Relaxed structures: ZrSnS4

Films of ZrSnS4 with (110) faces were cut to different thicknesses. Each has the bulk's composition, and bare surfaces. Indices refer to the conventional cell of the ordered crystal (Imma). On the cubic axes of the simpler crystal in which Zr and Sn aren't told apart, (110) is of the type {100}. The in-plane lattice was held at the bulk's, and all atoms relaxed.

ZrSnS4 (Imma), relaxed in optB88-vdW (SIESTA):
{"group": "Imma", "cell": {"a": 7.341, "b": 7.443, "c": 10.582}, "sites": [["S", "8h", 0, 0.0073, 0.2462], ["S", "8i", 0.2499, 0.25, 0.4987], ["Sn", "4b", 0, 0, 0.5], ["Zr", "4c", 0.25, 0.25, 0.25]]}

The (110) surface of ZrSnS4 (Imma), 5.1 Å film, relaxed in r2SCAN (VASP):
12
Lattice="7.4239 -0.0007 0 -0.1249 7.4229 0 0 0 15.6275" pbc="T T F"
S 2.072 5.898 6.032
S 5.497 1.59 6.379
S 5.85 5.484 6.454
S 1.602 1.962 6.595
Sn 3.381 0.368 6.788
Zr 0.104 7.292 6.8
Sn 5.181 2.199 8.84
Zr 5.628 5.359 8.827
S 3.558 3.951 9.033
S 3.995 0.063 9.248
S -0.017 7.067 9.174
S 7.054 3.414 9.596

The (110) surface of ZrSnS4 (Imma), 5.1 Å film, relaxed in optB88-vdW (SIESTA):
12
Lattice="7.4375 0.0175 0 -0.107 7.4368 0 0 0 15.6275" pbc="T T F"
S 2.02 5.821 6.05
S 5.565 1.645 6.34
S 5.824 5.551 6.428
S 1.591 1.976 6.599
Sn 3.421 0.318 6.742
Zr 0.117 7.312 6.801
Zr 5.645 5.388 8.827
Sn 5.256 2.184 8.885
S 3.568 3.987 9.029
S -0.043 7.131 9.199
S 3.965 0.018 9.288
S 7.168 3.511 9.577

The (110) surface of ZrSnS4 (Imma), 7.7 Å film, relaxed in r2SCAN (VASP):
18
Lattice="7.4239 -0.0007 0 -0.1249 7.4229 0 0 0 18.201" pbc="T T F"
S 1.997 5.978 6.125
S 1.457 2.016 6.328
S 5.472 1.705 6.45
S 5.692 5.594 6.608
Sn 3.302 0.545 6.745
Zr -0.026 7.322 6.718
S 3.677 3.73 9.021
S 3.767 0.084 9.145
Sn 5.548 1.867 9.101
S 7.329 3.649 9.056
Zr 5.486 5.578 9.101
S 7.419 0.004 9.18
Sn 0.37 3.189 11.456
Zr 3.574 3.835 11.483
S 5.279 5.563 11.593
S 5.624 2.029 11.751
S 2.215 1.718 11.873
S 1.55 5.179 12.076

The (110) surface of ZrSnS4 (Imma), 7.7 Å film, relaxed in optB88-vdW (SIESTA):
18
Lattice="7.4375 0.0175 0 -0.107 7.4368 0 0 0 18.201" pbc="T T F"
S 1.954 5.885 6.115
S 1.39 2.003 6.312
S 5.515 1.725 6.39
S 5.647 5.611 6.588
Sn 3.307 0.492 6.708
Zr -0.029 7.289 6.704
S -0.041 3.697 9.023
S 3.648 3.797 9.021
Sn 5.563 1.884 9.101
Zr 5.509 5.602 9.101
S 3.729 0.053 9.178
S -0.067 7.39 9.18
Sn 0.381 3.258 11.493
Zr 3.61 3.898 11.497
S 5.371 5.594 11.613
S 5.61 2.043 11.811
S 2.298 1.747 11.889
S 1.627 5.302 12.086

The (110) surface of ZrSnS4 (Imma), 10.3 Å film, relaxed in r2SCAN (VASP):
24
Lattice="7.4239 -0.0007 0 -0.1249 7.4229 0 0 0 20.7745" pbc="T T F"
S 2.041 5.995 6.054
S 5.488 1.662 6.443
S 1.479 2.022 6.413
S 5.754 5.509 6.496
Zr 0.003 7.312 6.674
Sn 3.316 0.532 6.799
Zr 5.467 5.412 8.91
Sn 5.646 1.824 9.104
S -0.019 3.65 9.126
S -0.116 7.324 9.104
S 3.751 3.609 9.177
S 3.734 7.41 9.163
S 5.626 1.839 11.649
S 1.804 5.447 11.612
S 5.604 5.493 11.598
S 1.95 1.875 11.671
Sn -0.003 3.63 11.67
Zr 3.83 3.748 11.864
Sn 1.25 5.981 13.976
Zr 1.965 1.756 14.101
S 3.738 3.459 14.279
S 0.156 3.79 14.332
S 7.278 0.369 14.361
S 3.19 7.163 14.72

The (110) surface of ZrSnS4 (Imma), 10.3 Å film, relaxed in optB88-vdW (SIESTA):
24
Lattice="7.4375 0.0175 0 -0.107 7.4368 0 0 0 20.7745" pbc="T T F"
S 1.993 5.894 6.054
S 5.513 1.664 6.376
S 1.378 1.999 6.369
S 5.688 5.508 6.476
Zr -0.02 7.253 6.658
Sn 3.291 0.491 6.761
Zr 5.446 5.42 8.917
Sn 5.675 1.812 9.1
S 0.016 3.682 9.078
S -0.063 7.266 9.102
S 3.707 3.646 9.176
S 3.707 7.399 9.195
S 1.854 5.515 11.579
S 5.606 5.577 11.598
S 2.031 1.849 11.672
S 5.615 1.831 11.697
Sn 0.035 3.623 11.675
Zr 3.861 3.809 11.857
Sn 1.316 6.029 14.014
Zr 2.045 1.807 14.116
S 3.777 3.566 14.299
S 7.321 0.497 14.405
S 0.18 3.787 14.398
S 3.33 7.253 14.72
